Pt2CoIrSi8 (R3m)

Pt2CoIrSi8 was built from Ru2CoNiSi8 (R3m; itself made from CoSi2 by substitution) by replacing Ni by Pt, then replacing Pt by Ir, then replacing Ru by Pt.

Method
PBEsol: plane-wave DFT (VASP), gave the structure
PET-OMat-S: machine-learned potential, relaxed for itself

Computing times, on virtual CPUs of a shared server
Method | k-points | One run
PBEsol (VASP) | 9×9×9 | 3 min on 4 CPUs
r2SCAN+rVV10 (VASP) | 9×9×9 | 9 min on 8 CPUs
PET-OMat-S | n/a | under 1 s on 1 CPU
One run is the wall time to compute the 12-atom cell from scratch, at fixed geometry with those k-points, plus any analysis of its bands, orbitals and charges, which differs between methods.

The density of states is a broadened average over interpolated bands, and can be 20% or more from the value at the Fermi level itself. The properties listed below are for a state with no moment on Co.

Properties
Formation energy (eV/atom): PBEsol gives −0.548, PET-OMat-S gives −0.451
Volume per atom (Å³): PBEsol gives 14.86, PET-OMat-S gives 15.26
Bulk modulus (GPa): PET-OMat-S gives 153
Density of states within 0.4 eV of E_F (states/eV per atom): PBEsol gives 0.22

It has no band gap in PBEsol.

Stability
At 0 K, PET-OMat-S finds no imaginary vibration in a supercell of 48 atoms.

Structure
The crystal is trigonal (R3m). Its primitive cell in extended XYZ format, in Å:
12
Lattice="1.9769 3.424 0 -1.9769 3.424 0 0 -2.2827 13.1761" pbc="T T T"
Si 0 4.565 10.603
Si 0 0 12.16
Si 0 0 7.65
Si 0 2.283 9.245
Si 0 2.283 4.177
Si 0 4.565 5.804
Si 0 4.565 0.731
Si 0 0 2.332
Co 0 0 9.882
Ir 0 4.565 13.092
Pt 0 2.283 6.667
Pt 0 4.565 3.302